Relaxed structures: NiSi2P3

A uniaxial stress strained NiSi2P3 along [001]. Positive strain is tensile. The atoms and the rest of the lattice relaxed, so that the only stress is the imposed one.

NiSi2P3 (Imm2), relaxed in r2SCAN (VASP):
{"group": "Imm2", "cell": {"a": 3.503, "b": 11.07, "c": 5.285}, "sites": [["Ni", "2a", 0, 0, 0.9996], ["P", "2b", 0, 0.5, 0.2569], ["P", "4d", 0, 0.1622, 0.2409], ["Si", "4d", 0, 0.335, 0.0094]]}

NiSi2P3 (Imm2), -3% uniaxial strain along [001], relaxed in r2SCAN (VASP):
{"group": "Imm2", "cell": {"a": 3.546, "b": 11.172, "c": 5.127}, "sites": [["Ni", "2a", 0, 0, 0.0007], ["P", "2b", 0, 0.5, 0.2589], ["P", "4d", 0, 0.1625, 0.2389], ["Si", "4d", 0, 0.3358, 0.0099]]}

NiSi2P3 (Imm2), -3% uniaxial strain along [001], relaxed in PBEsol (VASP):
{"group": "Imm2", "cell": {"a": 3.539, "b": 11.17, "c": 5.123}, "sites": [["Ni", "2a", 0, 0, 0.0008], ["P", "2b", 0, 0.5, 0.2613], ["P", "4d", 0, 0.1613, 0.2371], ["Si", "4d", 0, 0.3357, 0.0105]]}

NiSi2P3 (Imm2), -1.5% uniaxial strain along [001], relaxed in r2SCAN (VASP):
{"group": "Imm2", "cell": {"a": 3.523, "b": 11.122, "c": 5.206}, "sites": [["Ni", "2a", 0, 0, 0.0003], ["P", "2b", 0, 0.5, 0.2578], ["P", "4d", 0, 0.1623, 0.2399], ["Si", "4d", 0, 0.3354, 0.0097]]}

NiSi2P3 (Imm2), -1.5% uniaxial strain along [001], relaxed in PBEsol (VASP):
{"group": "Imm2", "cell": {"a": 3.514, "b": 11.12, "c": 5.202}, "sites": [["Ni", "2a", 0, 0, 0.0007], ["P", "2b", 0, 0.5, 0.26], ["P", "4d", 0, 0.1612, 0.238], ["Si", "4d", 0, 0.3353, 0.0103]]}

NiSi2P3 (Imm2), +1.5% uniaxial strain along [001], relaxed in r2SCAN (VASP):
{"group": "Imm2", "cell": {"a": 3.486, "b": 11.019, "c": 5.365}, "sites": [["Ni", "2a", 0, 0, 0.9989], ["P", "2b", 0, 0.5, 0.2563], ["P", "4d", 0, 0.162, 0.2419], ["Si", "4d", 0, 0.3347, 0.0091]]}

NiSi2P3 (Imm2), +1.5% uniaxial strain along [001], relaxed in PBEsol (VASP):
{"group": "Imm2", "cell": {"a": 3.473, "b": 11.012, "c": 5.36}, "sites": [["Ni", "2a", 0, 0, 0.0002], ["P", "2b", 0, 0.5, 0.7417], ["P", "4d", 0, 0.1609, 0.7601], ["Si", "4d", 0, 0.3346, 0.9904]]}

NiSi2P3 (Imm2), +3% uniaxial strain along [001], relaxed in r2SCAN (VASP):
{"group": "Imm2", "cell": {"a": 3.471, "b": 10.969, "c": 5.444}, "sites": [["Ni", "2a", 0, 0, 0.998], ["P", "2b", 0, 0.5, 0.2558], ["P", "4d", 0, 0.1619, 0.2429], ["Si", "4d", 0, 0.3343, 0.0088]]}

NiSi2P3 (Imm2), +3% uniaxial strain along [001], relaxed in PBEsol (VASP):
{"group": "Imm2", "cell": {"a": 3.456, "b": 10.957, "c": 5.44}, "sites": [["Ni", "2a", 0, 0, 0.9992], ["P", "2b", 0, 0.5, 0.2577], ["P", "4d", 0, 0.1607, 0.2409], ["Si", "4d", 0, 0.3342, 0.0093]]}

NiSi2P3 (Imm2), +3% uniaxial strain along [001], other dimensions held, relaxed in r2SCAN (VASP):
{"group": "Imm2", "cell": {"a": 3.504, "b": 11.07, "c": 5.444}, "sites": [["Ni", "2a", 0, 0, 0.9979], ["P", "2b", 0, 0.5, 0.2561], ["P", "4d", 0, 0.162, 0.2427], ["Si", "4d", 0, 0.3346, 0.0089]]}

NiSi2P3 (Imm2), +3% uniaxial strain along [001], other dimensions held, relaxed in PBEsol (VASP):
{"group": "Imm2", "cell": {"a": 3.492, "b": 11.067, "c": 5.44}, "sites": [["Ni", "2a", 0, 0, 0.9991], ["P", "2b", 0, 0.5, 0.2584], ["P", "4d", 0, 0.1608, 0.2406], ["Si", "4d", 0, 0.3345, 0.0093]]}
